Relaxed structures: Pt2Ni2GeSi

One point defect at a time was put into Pt2Ni2GeSi: Ni-on-Si antisite; Ni-on-Pt antisite (next to 1 Ge, 4 Ni, 4 Pt and 4 Si). The perfect cell has 24 atoms. Its lattice was held, and the atoms relaxed.

A neutral Ni-on-Si antisite in Pt2Ni2GeSi (P4mm), 24-atom cell, spin-polarized, relaxed in r2SCAN:
{"group": "I4mm", "cell": {"a": 7.183, "c": 12.189}, "sites": [["Ge", "8c", 0.2499, 0.2499, 0.379], ["Ni", "2a", 0, 0, 0.6217], ["Ni", "8d", 0, 0.2495, 0.7523], ["Ni", "8d", 0, 0.2514, 0.2505], ["Pt", "2a", 0, 0, 0.4224], ["Pt", "2a", 0, 0, 0.9368], ["Pt", "4b", 0, 0.5, 0.4402], ["Pt", "8c", 0.2458, 0.2458, 0.0799], ["Si", "2a", 0, 0, 0.1317], ["Si", "4b", 0, 0.5, 0.1331]]}

A neutral Ni-on-Si antisite in Pt2Ni2GeSi (P4mm), 24-atom cell, spin-polarized, relaxed in PBEsol:
{"group": "I4mm", "cell": {"a": 7.149, "c": 12.182}, "sites": [["Ge", "8c", 0.2498, 0.2498, 0.3791], ["Ni", "2a", 0, 0, 0.6217], ["Ni", "8d", 0, 0.2501, 0.7528], ["Ni", "8d", 0, 0.2512, 0.2504], ["Pt", "2a", 0, 0, 0.4225], ["Pt", "2a", 0, 0, 0.937], ["Pt", "4b", 0, 0.5, 0.4397], ["Pt", "8c", 0.2463, 0.2463, 0.0799], ["Si", "2a", 0, 0, 0.1314], ["Si", "4b", 0, 0.5, 0.1327]]}

A neutral Ni-on-Pt antisite (next to 1 Ge, 4 Ni, 4 Pt and 4 Si) in Pt2Ni2GeSi (P4mm), 24-atom cell, relaxed in r2SCAN:
{"group": "I4mm", "cell": {"a": 7.183, "c": 12.189}, "sites": [["Ge", "2a", 0, 0, 0.1344], ["Ge", "2a", 0, 0, 0.6262], ["Ge", "4b", 0, 0.5, 0.1259], ["Ni", "2a", 0, 0, 0.3298], ["Ni", "8d", 0, 0.2481, 0.4978], ["Ni", "8d", 0, 0.249, 0.0008], ["Pt", "2a", 0, 0, 0.8276], ["Pt", "4b", 0, 0.5, 0.3271], ["Pt", "8c", 0.2481, 0.2481, 0.19], ["Si", "8c", 0.2492, 0.2492, 0.3819]]}

A neutral Ni-on-Pt antisite (next to 1 Ge, 4 Ni, 4 Pt and 4 Si) in Pt2Ni2GeSi (P4mm), 24-atom cell, relaxed in PBEsol:
{"group": "I4mm", "cell": {"a": 7.149, "c": 12.182}, "sites": [["Ge", "2a", 0, 0, 0.1346], ["Ge", "2a", 0, 0, 0.6267], ["Ge", "4b", 0, 0.5, 0.1261], ["Ni", "2a", 0, 0, 0.3298], ["Ni", "8d", 0, 0.2482, 0.4982], ["Ni", "8d", 0, 0.2489, 0.0009], ["Pt", "2a", 0, 0, 0.8277], ["Pt", "4b", 0, 0.5, 0.327], ["Pt", "8c", 0.2484, 0.2484, 0.1896], ["Si", "8c", 0.2488, 0.2488, 0.3816]]}
